Relaxed structures: PbWO4

In PbWO4, one O atom in 16 was replaced by N, P or Cl. All runs used one cell of 24 atoms, in which the atoms and the lattice relaxed.

N substituting for O in PbWO4 (I41/a), 1 in 16, spin-polarized, relaxed in PBEsol:
24
Lattice="2.7306 2.7184 5.9435 2.7283 2.7045 -5.9122 -5.4301 5.3967 -0.0069" pbc="T T T"
O 0.808 2.757 -3.453
O -0.765 5.32 -3.453
O 1.921 5.323 -2.452
O -1.905 8.206 -2.481
W -2.706 4.068 -1.491
W 2.744 4.073 -1.467
Pb 0.005 6.754 -1.448
O 1.478 3.272 -0.492
O -1.398 4.868 -0.523
O 4.012 4.858 -0.47
O 1.498 8.702 -0.436
O -1.441 2.124 0.502
O -3.965 6 0.521
O 1.488 5.981 0.498
O -1.459 7.565 0.517
Pb -0.012 4.074 1.487
W -2.711 6.771 1.528
W 2.748 6.761 1.505
Pb -0.002 9.4 1.589
O 1.874 2.625 2.517
O -1.939 5.449 2.46
O 0.802 5.533 3.411
N -0.82 8.073 3.447
Pb 2.82 3.999 4.419

P substituting for O in PbWO4 (I41/a), 1 in 16, spin-polarized, relaxed in PBEsol:
24
Lattice="2.6863 2.712 6.0928 2.6834 2.8237 -6.1202 -5.5001 5.6681 -0.0638" pbc="T T T"
Pb -2.831 7.363 -4.813
O 0.702 2.982 -3.684
O -0.907 5.467 -3.526
O 1.864 5.492 -2.613
O -2.031 8.621 -2.649
W 2.696 4.251 -1.624
Pb -0.17 6.952 -1.568
Pb 0.053 1.507 -1.477
W -2.607 3.99 -1.339
O 1.437 3.481 -0.625
O 3.929 5.06 -0.582
O -1.306 4.925 -0.525
O 1.33 8.967 -0.45
O -1.613 7.767 0.33
O -1.581 2.332 0.499
O 1.294 6.232 0.512
O -4.112 6.383 0.526
Pb -0.027 4.191 1.549
W -2.73 7.017 1.507
W 2.578 6.998 1.489
O -2.056 5.533 2.285
O 1.961 2.605 2.594
P -0.851 8.204 3.301
O 0.725 5.412 3.696

Cl substituting for O in PbWO4 (I41/a), 1 in 16, spin-polarized, relaxed in PBEsol:
24
Lattice="2.7736 2.6999 6.0613 2.8334 2.7596 -6.0916 -5.6109 5.4655 -0.0125" pbc="T T T"
O 0.829 2.95 -3.671
O -0.719 5.397 -3.652
O 2.025 5.411 -2.51
O -1.985 8.38 -2.542
Pb 0.006 1.449 -1.581
Pb -0.114 6.823 -1.575
W 2.803 4.142 -1.522
W -2.552 3.681 -1.055
O 1.519 3.341 -0.58
O 4.03 4.986 -0.486
O 1.373 8.66 -0.519
O -1.364 4.866 -0.435
O -1.768 2.287 0.256
O -1.57 7.615 0.424
O -4.129 6.081 0.522
O 1.353 6.012 0.585
Pb 0.027 9.692 1.231
W 2.722 6.825 1.389
W -2.801 6.833 1.47
Pb 0.036 4.183 1.676
O -2.054 5.51 2.419
O 2.073 2.649 2.501
Cl -0.657 8.006 3.527
O 0.871 5.321 3.614
